Relaxed structures: Cr2O3

Biaxial strain was applied to Cr2O3 in the (0001) plane. Positive strain is tensile. The atoms and the rest of the lattice relaxed, so that the only stress is the imposed one.

Cr2O3 (R-3c), spin-polarized, relaxed in PBEsol (GPAW):
{"group": "R-3c", "cell": {"a": 4.854, "c": 13.745}, "sites": [["Cr", "12c", 0, 0, 0.1561], ["O", "18e", 0, 0.3149, 0.25]]}

Cr2O3 (R-3c), -0.5% biaxial strain in the (0001) plane, spin-polarized, relaxed in PBEsol (GPAW):
{"group": "R-3c", "cell": {"a": 4.83, "c": 13.821}, "sites": [["Cr", "12c", 0, 0, 0.1564], ["O", "18e", 0, 0.3157, 0.75]]}

Cr2O3 (R-3c), +0.5% biaxial strain in the (0001) plane, spin-polarized, relaxed in PBEsol (GPAW):
{"group": "R-3c", "cell": {"a": 4.878, "c": 13.67}, "sites": [["Cr", "12c", 0, 0, 0.1557], ["O", "18e", 0, 0.3141, 0.25]]}

Cr2O3 (R-3c), +1% biaxial strain in the (0001) plane, spin-polarized, relaxed in PBEsol (GPAW):
{"group": "R-3c", "cell": {"a": 4.903, "c": 13.594}, "sites": [["Cr", "12c", 0, 0, 0.1554], ["O", "18e", 0, 0.3133, 0.25]]}

Cr2O3 (R-3c), +1% biaxial strain in the (0001) plane, other dimensions held, spin-polarized, relaxed in PBEsol (GPAW):
{"group": "R-3c", "cell": {"a": 4.903, "c": 13.746}, "sites": [["Cr", "12c", 0, 0, 0.1555], ["O", "18e", 0, 0.3129, 0.25]]}
